SrPd2SiSb (I4mm)

SrPd2SiSb was derived from SrPd2GeP (I4mm) by replacing Ge by Si, then replacing P by Sb.

Method
Structure relaxed by r2SCAN in our DFT code. Relaxed separately: the hybrid HSE06 (our DFT code), PBEsol (our DFT code) and the machine-learned potential SevenNet-0.

Computing times, on virtual CPUs of a shared AMD EPYC server
Method | k-points | One run
r2SCAN (our DFT code) | 9×9×9 | 68 s on 1 CPU
r2SCAN (VASP) | 9×9×9 | not given
PBEsol (our DFT code) | 9×9×9 | 35 s on 1 CPU
r2SCAN+SOC (our DFT code) | 9×9×9 | 2.2 min on 1 CPU
MS1 (VASP) | 9×9×9 | not given
HSE06 (our DFT code) | 7×7×7 | 76 s on 4 CPUs
HSE12 (our DFT code) | 7×7×7 | 65 s on 4 CPUs
SevenNet-0 | n/a | under 1 s on 1 CPU
One run is the wall time to compute the 5-atom cell from scratch, at fixed geometry with those k-points, plus any analysis of its bands, orbitals and charges, which differs between methods.

HSE06 tends to make a metal's bands too wide and its moments too large, so a GGA is often nearer to measurement. The density of states is a broadened average over interpolated bands, and can be 20% or more from the value at the Fermi level itself.

Structure
The crystal is tetragonal (I4mm). Its primitive cell in POSCAR format:
SrPd2SiSb
1.0
-4.4542 0 0
0 4.4542 0
2.2271 -2.2271 -5.2713
Sb Si Sr Pd
1 1 1 2
Direct
0.3842 0.3842 0.7685
0.6407 0.6407 0.2813
0.0051 0.0051 0.0102
0.7395 0.2395 0.4791
0.2395 0.7395 0.4791

Properties
Property | r2SCAN | HSE06 | PBEsol | SevenNet-0
Formation energy (eV/atom) | −0.797 | −0.864 | −0.783 | −0.787
Volume per atom (Å³) | 20.92 | 20.85 | 20.39 | 21.42
Bulk modulus (GPa) | n/a | 87 | 91 | 82
Density of states at E_F (states/eV per atom) | 0.46 | 0.36 | 0.50 | n/a
Shear modulus (GPa) | n/a | 35 | 34 | 16
Debye temperature from elasticity (K) | n/a | 269 | 265 | 184
Highest phonon at Γ (cm⁻¹) | 275 | 269 | 285 | 256

It has no band gap in r2SCAN. It has none in HSE06 or HSE12 either.

Stability
At 0 K, r2SCAN finds no imaginary vibration at the zone centre.